Relaxed structures: H2MnO2

Biaxial strain was applied to a sheet of H2MnO2 in its plane. Positive strain is tensile. Only the atoms relaxed in the strained cells.

A sheet of H2MnO2, spin-polarized, relaxed in r2SCAN (VASP):
5
Lattice="1.6535 2.864 0 -3.3071 0 0 0 0 17.1002" pbc="T T F"
H -1.654 0.955 6.519
O -1.654 0.955 7.481
Mn 0 0 8.55
O 0 1.909 9.619
H 0 1.909 10.581

A sheet of H2MnO2, spin-polarized, relaxed in PW91 (SIESTA):
5
Lattice="1.6703 2.8931 0 -3.3407 0 0 0 0 17.1002" pbc="T T F"
H -1.67 0.964 6.511
O -1.67 0.964 7.489
Mn 0 0 8.55
O 0 1.929 9.612
H 0 1.929 10.59

A sheet of H2MnO2, -1% biaxial strain in its plane, spin-polarized, relaxed in PBEsol (VASP):
5
Lattice="1.6267 2.8176 0 -3.2534 0 0 0 0 17.1002" pbc="T T F"
H -1.627 0.939 6.507
O -1.627 0.939 7.48
Mn 0 0 8.55
O 0 1.878 9.62
H 0 1.878 10.593

A sheet of H2MnO2, -1% biaxial strain in its plane, spin-polarized, relaxed in r2SCAN (VASP):
5
Lattice="1.637 2.8354 0 -3.2741 0 0 0 0 17.1002" pbc="T T F"
H -1.637 0.945 6.505
O -1.637 0.945 7.467
Mn 0 0 8.55
O 0 1.89 9.633
H 0 1.89 10.595

A sheet of H2MnO2, -1% biaxial strain in its plane, spin-polarized, relaxed in PW91 (SIESTA):
5
Lattice="1.6536 2.8641 0 -3.3072 0 0 0 0 17.1002" pbc="T T F"
H -1.654 0.955 6.499
O -1.654 0.955 7.476
Mn 0 0 8.55
O 0 1.909 9.624
H 0 1.909 10.601

A sheet of H2MnO2, +1% biaxial strain in its plane, spin-polarized, relaxed in PBEsol (VASP):
5
Lattice="1.6596 2.8745 0 -3.3192 0 0 0 0 17.1002" pbc="T T F"
H -1.66 0.958 6.533
O -1.66 0.958 7.507
Mn 0 0 8.55
O 0 1.916 9.594
H 0 1.916 10.567

A sheet of H2MnO2, +1% biaxial strain in its plane, spin-polarized, relaxed in r2SCAN (VASP):
5
Lattice="1.6701 2.8927 0 -3.3402 0 0 0 0 17.1002" pbc="T T F"
H -1.67 0.964 6.532
O -1.67 0.964 7.495
Mn 0 0 8.55
O 0 1.928 9.606
H 0 1.928 10.568

A sheet of H2MnO2, +1% biaxial strain in its plane, spin-polarized, relaxed in PW91 (SIESTA):
5
Lattice="1.687 2.922 0 -3.374 0 0 0 0 17.1002" pbc="T T F"
H -1.687 0.974 6.523
O -1.687 0.974 7.501
Mn 0 0 8.55
O 0 1.948 9.599
H 0 1.948 10.577

A sheet of H2MnO2, +2% biaxial strain in its plane, spin-polarized, relaxed in PBEsol (VASP):
5
Lattice="1.676 2.9029 0 -3.352 0 0 0 0 17.1002" pbc="T T F"
H -1.676 0.968 6.547
O -1.676 0.968 7.52
Mn 0 0 8.55
O 0 1.935 9.58
H 0 1.935 10.554

A sheet of H2MnO2, +2% biaxial strain in its plane, spin-polarized, relaxed in r2SCAN (VASP):
5
Lattice="1.6866 2.9214 0 -3.3733 0 0 0 0 17.1002" pbc="T T F"
H -1.687 0.974 6.544
O -1.687 0.974 7.507
Mn 0 0 8.55
O 0 1.948 9.593
H 0 1.948 10.556

A sheet of H2MnO2, +2% biaxial strain in its plane, spin-polarized, relaxed in PW91 (SIESTA):
5
Lattice="1.7037 2.9509 0 -3.4074 0 0 0 0 17.1002" pbc="T T F"
H -1.704 0.984 6.536
O -1.704 0.984 7.515
Mn 0 0 8.55
O 0 1.967 9.586
H 0 1.967 10.564
